Crystal record: HgGeNP (P-6m2)

HgGeNP was derived from HgSiNP (P-6m2; itself made from BN by substitution) by replacing Si by Ge.

How was it computed?
rev-vdW-DF2: plane-wave DFT (VASP), gave the structure

Computing times, on virtual CPUs of a shared server
Method | k-points | One run
rev-vdW-DF2 (VASP) | 11×11×6 | 84 s on 1 CPU
r2SCAN+rVV10 (VASP) | 11×11×6 | 3.3 min on 1 CPU
One run is the wall time to compute the 4-atom cell from scratch, at fixed geometry with those k-points, plus any analysis of its bands, orbitals and charges, which differs between methods.

The cell's proportions changed by 26% as it relaxed. A machine-learned potential finds that this structure, once disturbed, distorts and gains at least 840 meV per atom. The density of states is a broadened average over interpolated bands, and can be 20% or more from the value at the Fermi level itself. In a related crystal, the mean Fermi velocity still moved on a denser k-mesh. The formation energy's elemental references include orthorhombic P. The Fermi velocity is from interpolated bands, which at times puts it 10 to 20% too low. A review of the runs doubts the density of states and mean Fermi velocity, as the k-mesh, or the interpolation on it, may be too coarse.

Where are the atoms?
The crystal is hexagonal (P-6m2). Its primitive cell in extended XYZ format, in Å:
4
Lattice="4.0391 0 0 -2.0195 3.4979 0 0 0 5.4409" pbc="T T T"
N 2.02 1.166 2.72
Ge 0 0 0
P 0 2.332 0
Hg 0 2.332 2.72

What does the calculation predict?
Property | rev-vdW-DF2
Formation energy (eV/atom) | 1.215
Volume per atom (Å³) | 19.22
Density of states at E_F (states/eV per atom) | 0.87
Mean Fermi velocity (10⁵ m/s) | 3.2

It has no band gap in rev-vdW-DF2.

What is known of its stability?
In rev-vdW-DF2 it is unstable against its elements.